Crystal record: ZrAuBr6 (P-1)

ZrAuBr6 was modelled from ZrAuF6 (P-1) by replacing F by Br.

Method
We optimised the atoms and lattice with plane-wave r2SCAN+D3(BJ) in our DFT code, keeping the symmetry. For comparison we relaxed it with the hybrid HSE06+D3(BJ) (our DFT code) and rVV10 (our DFT code).

Computing times, on virtual CPUs of a shared AMD EPYC server
Method | k-points | One run
r2SCAN+D3(BJ) (our DFT code) | 8×7×6 | 3.3 min on 1 CPU
rVV10 (our DFT code) | 8×7×6 | 2.2 min on 1 CPU
MS-B86bl (VASP) | 8×7×6 | not given
r2SCAN+rVV10+SOC (our DFT code) | 8×7×6 | 3.4 min on 6 CPUs
HSE06+D3(BJ) (our DFT code) | 7×6×5 | 2.4 min on 6 CPUs
One run is the wall time to compute the 8-atom cell from scratch, at fixed geometry with those k-points, plus any analysis of its bands, orbitals and charges, which differs between methods.

The cell's proportions changed by 23% as it relaxed. The formation energy's elemental references include the Br2 molecule. HSE06+D3(BJ) (our DFT code): In tests on layered crystals, this functional made a layer's own lattice about 1% too small, and put the layers about 3% too close. HSE06+D3(BJ) tends to make a metal's bands too wide and its moments too large, so a GGA is often nearer to measurement. The density of states is a broadened average over interpolated bands, and can be 20% or more from the value at the Fermi level itself. The k-mesh alone can make changes of about 3% in the density of states, so its trend here is hardly resolved.

Properties
Property | r2SCAN+D3(BJ) | HSE06+D3(BJ) | rVV10
Formation energy (eV/atom) | −1.177 | −1.096 | −1.136
Volume per atom (Å³) | 29.58 | 28.43 | 29.87
Bulk modulus (GPa) | n/a | n/a | 25
Density of states at E_F (states/eV per atom) | 0.57 | 0.51 | 0.58
Shear modulus (GPa) | n/a | n/a | 11
Highest phonon at Γ (cm⁻¹) | 246 | 253 | 228

It has no band gap in r2SCAN+D3(BJ), and the states at the Fermi level are mainly Br p and Au d. It has none in HSE06+D3(BJ) either.

Stability
At 0 K, r2SCAN+D3(BJ) finds no imaginary vibration at the zone centre.

Structure
The crystal is triclinic (P-1). Its primitive cell in POSCAR format:
ZrAuBr6
1.0
6.8114 -0.2213 -0.0543
2.9569 5.6016 -0.1453
3.0504 -1.4628 6.1028
Br Zr Au
6 1 1
Direct
0.1756 0.0825 0.2345
0.8244 0.9175 0.7655
0.1791 0.2403 0.745
0.8209 0.7597 0.255
0.4314 0.4628 0.2797
0.5686 0.5372 0.7203
0 0.5 0.5
0 0 0